Crystal record: Ge3Si3N8 (R3)

The starting structure is that of Si3N4 (I-43d), with half of the Si replaced by Ge in one ordered arrangement.

How was it computed?
We optimised the atoms and lattice with plane-wave PBE in VASP, keeping the symmetry. We then ran the hybrid HSE06@PBE (GPAW) on the result. For comparison we relaxed it with the machine-learned potential PET-OMAD-S.

Computing times, on virtual CPUs of a shared server
Method | k-points | One run
PBE (VASP) | 5×5×5 | not given
HSE06@PBE (GPAW) | 3×3×3 | 2.8 min on 2 CPUs
PET-OMAD-S | n/a | under 1 s on 1 CPU
One run is the wall time to compute the 14-atom cell from scratch, at fixed geometry with those k-points, plus any analysis of its bands, orbitals and charges, which differs between methods.

Where are the atoms?
The crystal is trigonal (R3). Its primitive cell in POSCAR format:
Ge3Si3N8
1.0
4.72 -2.7251 1.9321
0 5.4501 1.9321
-4.72 -2.7251 1.9321
N Si Ge
8 3 3
Direct
0.9401 0.9401 0.9401
0.0531 0.9823 0.4923
0.4923 0.0531 0.9823
0.9823 0.4923 0.0531
0.516 0.5701 0.0082
0.0082 0.516 0.5701
0.4393 0.4393 0.4393
0.5701 0.0082 0.516
0.8758 0.7492 0.1229
0.1229 0.8758 0.7492
0.7492 0.1229 0.8758
0.2508 0.372 0.628
0.628 0.2508 0.372
0.372 0.628 0.2508

What is known of its stability?
At 0 K, PET-OMAD-S finds no imaginary vibration at the zone centre.

What does the calculation predict?
Band gap (eV): PBE gives 2.84, HSE06@PBE gives 4.33
Formation energy (eV/atom): PBE gives −0.474, PET-OMAD-S gives −0.649
Volume per atom (Å³): PBE gives 10.65, PET-OMAD-S gives 10.44
Bulk modulus (GPa): PET-OMAD-S gives 223

In PBE the gap is indirect; the valence edge is mainly N p; the conduction edge is mainly N s and Ge s. In GPAW, PBE gives a formation energy of −0.404 eV/atom. GLLB-SC in the program GPAW has no result, as it didn't converge within the allowed steps.